Relaxed structures: Cs4H4Se3SO16

Shear strain was applied to Cs4H4Se3SO16 between [100] and [010]. The strain is the decrease of the right angle between them, in hundredths of a radian. Indices refer to the conventional cell of the ordered crystal (P1). Only the atoms relaxed in the strained cells.

Cs4H4Se3SO16 (P1), +2.25% shear strain between [100] and [010], relaxed in PBEsol (VASP):
28
Lattice="0.0915 8.3014 -0.0004 5.9786 0.0677 0.0003 -0.0373 -5.699 -9.6925" pbc="T T T"
O 4.41 -0.433 -9.337
Se 1.561 -2.98 -8.679
O 0.084 -3.897 -8.523
O 2.783 -4.089 -8.369
Cs 1.612 1.144 -8.34
H -0.022 -4.192 -7.49
O 1.538 -1.804 -7.531
O 4.556 1.634 -6.998
H 3.059 3.971 -6.969
Cs 4.55 -1.325 -6.334
O 5.934 3.83 -6.129
O 3.235 3.774 -5.932
Se 4.662 2.774 -5.823
O 1.382 0.399 -5.387
O 4.698 2.265 -4.274
Se 1.385 -0.13 -3.844
O 2.801 -1.153 -3.735
O 0.096 -1.169 -3.562
Cs 1.469 4.032 -3.368
H 3.003 -1.357 -2.711
O 1.5 1.002 -2.66
H 5.959 6.831 -2.191
O 4.512 4.626 -2.028
Cs 4.427 1.55 -1.417
O 3.357 6.653 -1.317
O 5.798 6.533 -1.178
S 4.471 5.691 -1.03
O 1.637 3.203 -0.541

Cs4H4Se3SO16 (P1), +4.5% shear strain between [100] and [010], relaxed in PBEsol (VASP):
28
Lattice="0.1849 8.3014 -0.0004 5.9786 0.135 0.0003 -0.1014 -5.6987 -9.6925" pbc="T T T"
O 4.446 -0.379 -9.33
Se 1.502 -2.961 -8.682
O -0.001 -3.834 -8.519
O 2.691 -4.108 -8.381
Cs 1.619 1.159 -8.337
H 5.902 -4.047 -7.502
O 1.521 -1.79 -7.53
O 4.564 1.682 -6.99
H 3.107 4.016 -6.98
Cs 4.52 -1.27 -6.325
O 6.017 3.84 -6.151
O 3.319 3.874 -5.941
Se 4.713 2.83 -5.828
O 1.386 0.402 -5.386
O 4.74 2.338 -4.273
Se 1.369 -0.119 -3.841
O 2.753 -1.183 -3.723
O 0.049 -1.117 -3.555
Cs 1.52 4.038 -3.38
H 2.977 -1.345 -2.697
O 1.517 1.015 -2.662
H 6.033 6.898 -2.191
O 4.579 4.675 -2.02
Cs 4.438 1.593 -1.423
O 3.457 6.716 -1.302
O 5.897 6.569 -1.186
S 4.561 5.742 -1.024
O 1.651 3.228 -0.542

Cs4H4Se3SO16 (P1), +6.75% shear strain between [100] and [010], relaxed in PBEsol (VASP):
28
Lattice="0.2783 8.3013 -0.0004 5.9786 0.2023 0.0002 -0.1655 -5.6983 -9.6925" pbc="T T T"
O 4.47 -0.329 -9.32
Se 1.449 -2.942 -8.69
O -0.07 -3.79 -8.522
O 2.616 -4.112 -8.394
Cs 1.632 1.177 -8.328
H 5.851 -3.971 -7.517
O 1.493 -1.774 -7.536
O 4.583 1.73 -6.982
H 3.156 4.063 -6.998
Cs 4.494 -1.214 -6.313
O 6.085 3.869 -6.176
O 3.389 3.96 -5.956
Se 4.761 2.89 -5.835
O 1.382 0.395 -5.384
O 4.782 2.418 -4.274
Se 1.353 -0.111 -3.834
O 2.713 -1.202 -3.706
O 0.012 -1.079 -3.539
Cs 1.564 4.045 -3.395
H 2.955 -1.33 -2.676
O 1.525 1.031 -2.666
H 6.11 6.961 -2.181
O 4.646 4.726 -2.011
Cs 4.45 1.64 -1.431
O 3.551 6.779 -1.286
O 5.99 6.607 -1.184
S 4.646 5.792 -1.013
O 1.669 3.248 -0.549
